Relaxed structures: Y8SbTe4Se3

In Y8SbTe4Se3, one Te atom in 8 (site 1 of 2) was replaced by P, S or Br. All runs used one cell of 32 atoms, in which the atoms and the lattice relaxed.

Y8SbTe4Se3 (R-3m), relaxed in HSE06:
{"group": "R-3m", "cell": {"a": 8.442, "c": 21.064}, "sites": [["Sb", "3a", 0, 0, 0], ["Se", "9e", 0, 0.5, 0], ["Te", "3b", 0, 0, 0.5], ["Te", "9d", 0, 0.5, 0.5], ["Y", "6c", 0, 0, 0.2619], ["Y", "18h", 0.0119, 0.5059, 0.2595]]}

Y8SbTe4Se3 (R-3m), relaxed in HISS:
{"group": "R-3m", "cell": {"a": 8.441, "c": 21.055}, "sites": [["Sb", "3a", 0, 0, 0], ["Se", "9e", 0, 0.5, 0], ["Te", "3b", 0, 0, 0.5], ["Te", "9d", 0, 0.5, 0.5], ["Y", "6c", 0, 0, 0.2619], ["Y", "18h", 0.0116, 0.5058, 0.2596]]}

P substituting for Te (site 1 of 2) in Y8SbTe4Se3 (R-3m), 1 in 8, relaxed in r2SCAN:
{"group": "R-3m", "cell": {"a": 8.463, "c": 41.641}, "sites": [["P", "3b", 0, 0, 0.5], ["Sb", "6c", 0, 0, 0.246], ["Se", "18h", 0.0001, 0.5001, 0.7505], ["Te", "3a", 0, 0, 0], ["Te", "9d", 0, 0.5, 0.5], ["Te", "9e", 0, 0.5, 0], ["Y", "6c", 0, 0, 0.1198], ["Y", "6c", 0, 0, 0.3812], ["Y", "18h", 0.0063, 0.5031, 0.6199], ["Y", "18h", 0.0342, 0.5171, 0.1248]]}

P substituting for Te (site 1 of 2) in Y8SbTe4Se3 (R-3m), 1 in 8, relaxed in PBEsol:
{"group": "R-3m", "cell": {"a": 8.347, "c": 41.09}, "sites": [["P", "3a", 0, 0, 0], ["Sb", "6c", 0, 0, 0.2544], ["Se", "18h", 0.0002, 0.5001, 0.7494], ["Te", "3b", 0, 0, 0.5], ["Te", "9d", 0, 0.5, 0.5], ["Te", "9e", 0, 0.5, 0], ["Y", "6c", 0, 0, 0.119], ["Y", "6c", 0, 0, 0.38], ["Y", "18h", 0.0061, 0.5031, 0.12], ["Y", "18h", 0.0341, 0.5171, 0.6248]]}

P substituting for Te (site 1 of 2) in Y8SbTe4Se3 (R-3m), 1 in 8, relaxed in HSE06:
{"group": "R-3m", "cell": {"a": 8.425, "c": 41.485}, "sites": [["P", "3a", 0, 0, 0], ["Sb", "6c", 0, 0, 0.2542], ["Se", "18h", 0, 0.5, 0.2506], ["Te", "3b", 0, 0, 0.5], ["Te", "9d", 0, 0.5, 0.5], ["Te", "9e", 0, 0.5, 0], ["Y", "6c", 0, 0, 0.1187], ["Y", "6c", 0, 0, 0.3802], ["Y", "18h", 0.0061, 0.5031, 0.1198], ["Y", "18h", 0.0341, 0.517, 0.6248]]}

P substituting for Te (site 1 of 2) in Y8SbTe4Se3 (R-3m), 1 in 8, relaxed in HISS:
{"group": "R-3m", "cell": {"a": 8.423, "c": 41.479}, "sites": [["P", "3b", 0, 0, 0.5], ["Sb", "6c", 0, 0, 0.2459], ["Se", "18h", 0.0002, 0.5001, 0.7506], ["Te", "3a", 0, 0, 0], ["Te", "9d", 0, 0.5, 0.5], ["Te", "9e", 0, 0.5, 0], ["Y", "6c", 0, 0, 0.1199], ["Y", "6c", 0, 0, 0.3813], ["Y", "18h", 0.0061, 0.5031, 0.6199], ["Y", "18h", 0.0338, 0.5169, 0.1247]]}

S substituting for Te (site 1 of 2) in Y8SbTe4Se3 (R-3m), 1 in 8, relaxed in r2SCAN:
{"group": "R-3m", "cell": {"a": 8.44, "c": 41.721}, "sites": [["S", "3b", 0, 0, 0.5], ["Sb", "6c", 0, 0, 0.2457], ["Se", "18h", 0.0014, 0.5007, 0.7505], ["Te", "3a", 0, 0, 0], ["Te", "9d", 0, 0.5, 0.5], ["Te", "9e", 0, 0.5, 0], ["Y", "6c", 0, 0, 0.1199], ["Y", "6c", 0, 0, 0.3816], ["Y", "18h", 0.0054, 0.5027, 0.6198], ["Y", "18h", 0.0333, 0.5167, 0.1238]]}

S substituting for Te (site 1 of 2) in Y8SbTe4Se3 (R-3m), 1 in 8, relaxed in PBEsol:
{"group": "R-3m", "cell": {"a": 8.325, "c": 41.138}, "sites": [["S", "3a", 0, 0, 0], ["Sb", "6c", 0, 0, 0.2548], ["Se", "18h", 0.0004, 0.5002, 0.2506], ["Te", "3b", 0, 0, 0.5], ["Te", "9d", 0, 0.5, 0.5], ["Te", "9e", 0, 0.5, 0], ["Y", "6c", 0, 0, 0.1188], ["Y", "6c", 0, 0, 0.38], ["Y", "18h", 0.0054, 0.5027, 0.1199], ["Y", "18h", 0.0346, 0.5173, 0.6244]]}

S substituting for Te (site 1 of 2) in Y8SbTe4Se3 (R-3m), 1 in 8, relaxed in HSE06:
{"group": "R-3m", "cell": {"a": 8.402, "c": 41.562}, "sites": [["S", "3a", 0, 0, 0], ["Sb", "6c", 0, 0, 0.2545], ["Se", "18h", 0.0012, 0.5006, 0.2505], ["Te", "3b", 0, 0, 0.5], ["Te", "9d", 0, 0.5, 0.5], ["Te", "9e", 0, 0.5, 0], ["Y", "6c", 0, 0, 0.1184], ["Y", "6c", 0, 0, 0.38], ["Y", "18h", 0.0053, 0.5027, 0.1197], ["Y", "18h", 0.0333, 0.5166, 0.6238]]}

S substituting for Te (site 1 of 2) in Y8SbTe4Se3 (R-3m), 1 in 8, relaxed in HISS:
{"group": "R-3m", "cell": {"a": 8.399, "c": 41.565}, "sites": [["S", "3b", 0, 0, 0.5], ["Sb", "6c", 0, 0, 0.2457], ["Se", "18h", 0.0016, 0.5008, 0.7505], ["Te", "3a", 0, 0, 0], ["Te", "9d", 0, 0.5, 0.5], ["Te", "9e", 0, 0.5, 0], ["Y", "6c", 0, 0, 0.12], ["Y", "6c", 0, 0, 0.3817], ["Y", "18h", 0.0052, 0.5026, 0.6197], ["Y", "18h", 0.0326, 0.5163, 0.1236]]}

Br substituting for Te (site 1 of 2) in Y8SbTe4Se3 (R-3m), 1 in 8, relaxed in r2SCAN (doubtful):
{"group": "R-3m", "cell": {"a": 8.458, "c": 42.175}, "sites": [["Br", "3a", 0, 0, 0], ["Sb", "6c", 0, 0, 0.2506], ["Se", "18h", 0.0023, 0.5011, 0.25], ["Te", "3b", 0, 0, 0.5], ["Te", "9d", 0, 0.5, 0.5], ["Te", "9e", 0, 0.5, 0], ["Y", "6c", 0, 0, 0.1184], ["Y", "6c", 0, 0, 0.3807], ["Y", "18h", 0.0101, 0.5051, 0.1202], ["Y", "18h", 0.0142, 0.5071, 0.6197]]}

Br substituting for Te (site 1 of 2) in Y8SbTe4Se3 (R-3m), 1 in 8, relaxed in PBEsol:
{"group": "R-3m", "cell": {"a": 8.33, "c": 41.64}, "sites": [["Br", "3a", 0, 0, 0], ["Sb", "6c", 0, 0, 0.2514], ["Se", "18h", 0.0014, 0.5007, 0.25], ["Te", "3b", 0, 0, 0.5], ["Te", "9d", 0, 0.5, 0.5], ["Te", "9e", 0, 0.5, 0], ["Y", "6c", 0, 0, 0.1189], ["Y", "6c", 0, 0, 0.3804], ["Y", "18h", 0.01, 0.505, 0.1204], ["Y", "18h", 0.0176, 0.5088, 0.6207]]}

Br substituting for Te (site 1 of 2) in Y8SbTe4Se3 (R-3m), 1 in 8, relaxed in HSE06:
{"group": "R-3m", "cell": {"a": 8.418, "c": 42.091}, "sites": [["Br", "3a", 0, 0, 0], ["Sb", "6c", 0, 0, 0.2506], ["Se", "18h", 0.0021, 0.501, 0.25], ["Te", "3b", 0, 0, 0.5], ["Te", "9d", 0, 0.5, 0.5], ["Te", "9e", 0, 0.5, 0], ["Y", "6c", 0, 0, 0.1184], ["Y", "6c", 0, 0, 0.3809], ["Y", "18h", 0.0102, 0.5051, 0.1201], ["Y", "18h", 0.014, 0.507, 0.6196]]}

Br substituting for Te (site 1 of 2) in Y8SbTe4Se3 (R-3m), 1 in 8, relaxed in HISS:
{"group": "R-3m", "cell": {"a": 8.417, "c": 42.076}, "sites": [["Br", "3a", 0, 0, 0], ["Sb", "6c", 0, 0, 0.2506], ["Se", "18h", 0.0025, 0.5013, 0.25], ["Te", "3b", 0, 0, 0.5], ["Te", "9d", 0, 0.5, 0.5], ["Te", "9e", 0, 0.5, 0], ["Y", "6c", 0, 0, 0.1183], ["Y", "6c", 0, 0, 0.3809], ["Y", "18h", 0.0097, 0.5048, 0.1201], ["Y", "18h", 0.0138, 0.5069, 0.6195]]}
